TiCoIrSi2 (Cmme)

This crystal was built from HfCoNiSi2 (Cmme; itself made from HfNi2Si2 by substitution) by replacing Ni by Ir, then replacing Hf by Ti.

VASP relaxed the cell in PBEsol, with PBE PAW potentials (Si, Ti_sv, Co, Ir), a 450 eV cutoff, Gaussian smearing of 0.1 eV. A copy was also relaxed with the machine-learned potential SevenNet-l3i5.

Computing times, on virtual CPUs of a shared Intel Xeon server
Method | k-points | One run
PBEsol (VASP) | 6×6×6 | 2.6 min on 1 CPU
r2SCAN (VASP) | 6×6×6 | 7.7 min on 2 CPUs
SevenNet-l3i5 | n/a | under 1 s on 1 CPU
One run is the wall time to compute the 10-atom cell from scratch, at fixed geometry with those k-points, plus any analysis of its bands, orbitals and charges, which differs between methods.

The properties listed below are for a state with no moment on Co. The density of states is a broadened average over interpolated bands, and can be 20% or more from the value at the Fermi level itself.

The crystal is orthorhombic (Cmme). Its primitive cell in JSON:
{"lattice_angstrom": [[2.6996, -4.8023, 0.0], [2.6996, 4.8023, 0.0], [0.0, 0.0, 5.3016]], "species": ["Si", "Si", "Si", "Si", "Co", "Co", "Ir", "Ir", "Ti", "Ti"], "fractional": [[0.1321, 0.8679, 0.7288], [0.3679, 0.6321, 0.7288], [0.6321, 0.3679, 0.2712], [0.8679, 0.1321, 0.2712], [0.25, 0.25, 0.5], [0.75, 0.75, 0.5], [0.75, 0.75, 0.0], [0.25, 0.25, 0.0], [0.75, 0.25, 0.7638], [0.25, 0.75, 0.2362]]}

Formation energy (eV/atom): PBEsol gives −0.695, SevenNet-l3i5 gives −0.684
Volume per atom (Å³): PBEsol gives 13.75, SevenNet-l3i5 gives 14.01
Bulk modulus (GPa): SevenNet-l3i5 gives 196
Density of states at E_F (states/eV per atom): PBEsol gives 0.57

It has no band gap in PBEsol, and the states at the Fermi level are mainly Ti d and Co d.

At 0 K, SevenNet-l3i5 finds no imaginary vibration in a supercell of 80 atoms.